Relaxed structures: NbW3S7Te

In NbW3S7Te, every Nb atom was replaced by Mo, Sn, Ta or Re. Each began in the structure of NbW3S7Te, and the atoms and the lattice relaxed within its symmetry.

NbW3S7Te (P3m1), relaxed in rVV10 (our DFT code):
{"group": "P3m1", "cell": {"a": 3.297, "c": 25.251}, "sites": [["Nb", "1b", "1/3", "2/3", 0.621], ["S", "1b", "1/3", "2/3", 0.3154], ["S", "1b", "1/3", "2/3", 0.4387], ["S", "1b", "1/3", "2/3", 0.8026], ["S", "1c", "2/3", "1/3", 0.0714], ["S", "1c", "2/3", "1/3", 0.1948], ["S", "1c", "2/3", "1/3", 0.5576], ["S", "1c", "2/3", "1/3", 0.6843], ["Te", "1b", "1/3", "2/3", 0.9412], ["W", "1b", "1/3", "2/3", 0.1331], ["W", "1c", "2/3", "1/3", 0.377], ["W", "1c", "2/3", "1/3", 0.8629]]}

NbW3S7Te (P3m1), relaxed in SCAN+rVV10 (VASP):
{"group": "P3m1", "cell": {"a": 3.241, "c": 25.294}, "sites": [["Nb", "1b", "1/3", "2/3", 0.6215], ["S", "1b", "1/3", "2/3", 0.3165], ["S", "1b", "1/3", "2/3", 0.4376], ["S", "1b", "1/3", "2/3", 0.8027], ["S", "1c", "2/3", "1/3", 0.0732], ["S", "1c", "2/3", "1/3", 0.1944], ["S", "1c", "2/3", "1/3", 0.5589], ["S", "1c", "2/3", "1/3", 0.6838], ["Te", "1b", "1/3", "2/3", 0.9385], ["W", "1b", "1/3", "2/3", 0.1338], ["W", "1c", "2/3", "1/3", 0.377], ["W", "1c", "2/3", "1/3", 0.862]]}

MoW3S7Te (P3m1), relaxed in SCAN+rVV10 (VASP):
{"group": "P3m1", "cell": {"a": 3.2, "c": 25.472}, "sites": [["Mo", "1b", "1/3", "2/3", 0.6197], ["S", "1b", "1/3", "2/3", 0.3159], ["S", "1b", "1/3", "2/3", 0.4373], ["S", "1b", "1/3", "2/3", 0.8048], ["S", "1c", "2/3", "1/3", 0.0728], ["S", "1c", "2/3", "1/3", 0.1942], ["S", "1c", "2/3", "1/3", 0.5591], ["S", "1c", "2/3", "1/3", 0.6804], ["Te", "1b", "1/3", "2/3", 0.941], ["W", "1b", "1/3", "2/3", 0.1335], ["W", "1c", "2/3", "1/3", 0.3766], ["W", "1c", "2/3", "1/3", 0.8645]]}

SnW3S7Te (P3m1), relaxed in rVV10 (our DFT code):
{"group": "P3m1", "cell": {"a": 3.365, "c": 25.151}, "sites": [["S", "1b", "1/3", "2/3", 0.3148], ["S", "1b", "1/3", "2/3", 0.4369], ["S", "1b", "1/3", "2/3", 0.8043], ["S", "1c", "2/3", "1/3", 0.0717], ["S", "1c", "2/3", "1/3", 0.1939], ["S", "1c", "2/3", "1/3", 0.555], ["S", "1c", "2/3", "1/3", 0.6879], ["Sn", "1b", "1/3", "2/3", 0.6216], ["Te", "1b", "1/3", "2/3", 0.9414], ["W", "1b", "1/3", "2/3", 0.1328], ["W", "1c", "2/3", "1/3", 0.3758], ["W", "1c", "2/3", "1/3", 0.8639]]}

SnW3S7Te (P3m1), relaxed in SCAN+rVV10 (VASP):
{"group": "P3m1", "cell": {"a": 3.302, "c": 25.221}, "sites": [["S", "1b", "1/3", "2/3", 0.316], ["S", "1b", "1/3", "2/3", 0.4361], ["S", "1b", "1/3", "2/3", 0.8053], ["S", "1c", "2/3", "1/3", 0.0732], ["S", "1c", "2/3", "1/3", 0.1933], ["S", "1c", "2/3", "1/3", 0.556], ["S", "1c", "2/3", "1/3", 0.6861], ["Sn", "1b", "1/3", "2/3", 0.6211], ["Te", "1b", "1/3", "2/3", 0.9395], ["W", "1b", "1/3", "2/3", 0.1333], ["W", "1c", "2/3", "1/3", 0.3761], ["W", "1c", "2/3", "1/3", 0.864]]}

TaW3S7Te (P3m1), relaxed in rVV10 (our DFT code):
{"group": "P3m1", "cell": {"a": 3.296, "c": 25.299}, "sites": [["S", "1b", "1/3", "2/3", 0.3152], ["S", "1b", "1/3", "2/3", 0.4382], ["S", "1b", "1/3", "2/3", 0.8031], ["S", "1c", "2/3", "1/3", 0.0715], ["S", "1c", "2/3", "1/3", 0.1947], ["S", "1c", "2/3", "1/3", 0.5578], ["S", "1c", "2/3", "1/3", 0.684], ["Ta", "1b", "1/3", "2/3", 0.621], ["Te", "1b", "1/3", "2/3", 0.9415], ["W", "1b", "1/3", "2/3", 0.1331], ["W", "1c", "2/3", "1/3", 0.3767], ["W", "1c", "2/3", "1/3", 0.8633]]}

TaW3S7Te (P3m1), relaxed in SCAN+rVV10 (VASP):
{"group": "P3m1", "cell": {"a": 3.238, "c": 25.349}, "sites": [["S", "1b", "1/3", "2/3", 0.3158], ["S", "1b", "1/3", "2/3", 0.4368], ["S", "1b", "1/3", "2/3", 0.8049], ["S", "1c", "2/3", "1/3", 0.0727], ["S", "1c", "2/3", "1/3", 0.1937], ["S", "1c", "2/3", "1/3", 0.5587], ["S", "1c", "2/3", "1/3", 0.6828], ["Ta", "1b", "1/3", "2/3", 0.6207], ["Te", "1b", "1/3", "2/3", 0.9404], ["W", "1b", "1/3", "2/3", 0.1332], ["W", "1c", "2/3", "1/3", 0.3763], ["W", "1c", "2/3", "1/3", 0.8641]]}

ReW3S7Te (P3m1), spin-polarized, unstable to distortion according to a learned potential, relaxed in r2SCAN+D3(BJ) (our DFT code):
{"group": "P3m1", "cell": {"a": 3.231, "c": 24.988}, "sites": [["Re", "1b", "1/3", "2/3", 0.6214], ["S", "1b", "1/3", "2/3", 0.3171], ["S", "1b", "1/3", "2/3", 0.4403], ["S", "1b", "1/3", "2/3", 0.8012], ["S", "1c", "2/3", "1/3", 0.0709], ["S", "1c", "2/3", "1/3", 0.1939], ["S", "1c", "2/3", "1/3", 0.5623], ["S", "1c", "2/3", "1/3", 0.6806], ["Te", "1b", "1/3", "2/3", 0.9396], ["W", "1b", "1/3", "2/3", 0.1324], ["W", "1c", "2/3", "1/3", 0.3787], ["W", "1c", "2/3", "1/3", 0.8617]]}

ReW3S7Te (P3m1), spin-polarized, unstable to distortion according to a learned potential, relaxed in rVV10 (our DFT code):
{"group": "P3m1", "cell": {"a": 3.281, "c": 25.127}, "sites": [["Re", "1b", "1/3", "2/3", 0.6211], ["S", "1b", "1/3", "2/3", 0.3166], ["S", "1b", "1/3", "2/3", 0.441], ["S", "1b", "1/3", "2/3", 0.8001], ["S", "1c", "2/3", "1/3", 0.0708], ["S", "1c", "2/3", "1/3", 0.195], ["S", "1c", "2/3", "1/3", 0.5614], ["S", "1c", "2/3", "1/3", 0.6809], ["Te", "1b", "1/3", "2/3", 0.9402], ["W", "1b", "1/3", "2/3", 0.1329], ["W", "1c", "2/3", "1/3", 0.3788], ["W", "1c", "2/3", "1/3", 0.8612]]}

ReW3S7Te (P3m1), spin-polarized, unstable to distortion according to a learned potential, relaxed in SCAN+rVV10 (VASP):
{"group": "P3m1", "cell": {"a": 3.223, "c": 25.177}, "sites": [["Re", "1b", "1/3", "2/3", 0.6214], ["S", "1b", "1/3", "2/3", 0.3164], ["S", "1b", "1/3", "2/3", 0.4386], ["S", "1b", "1/3", "2/3", 0.8018], ["S", "1c", "2/3", "1/3", 0.0726], ["S", "1c", "2/3", "1/3", 0.1945], ["S", "1c", "2/3", "1/3", 0.5629], ["S", "1c", "2/3", "1/3", 0.6799], ["Te", "1b", "1/3", "2/3", 0.939], ["W", "1b", "1/3", "2/3", 0.1335], ["W", "1c", "2/3", "1/3", 0.3775], ["W", "1c", "2/3", "1/3", 0.8619]]}
